Relaxed structures: GdOF

In GdOF, every Gd atom was replaced by La or Nd. Each began in the structure of GdOF, and the atoms and the lattice relaxed within its symmetry.

NdOF (R-3m), held on the lattice of GdOF, spin-polarized, relaxed in PBEsol (VASP):
{"group": "R-3m", "cell": {"a": 3.836, "c": 19.165}, "sites": [["F", "6c", 0, 0, 0.3705], ["Nd", "6c", 0, 0, 0.2425], ["O", "6c", 0, 0, 0.1226]]}
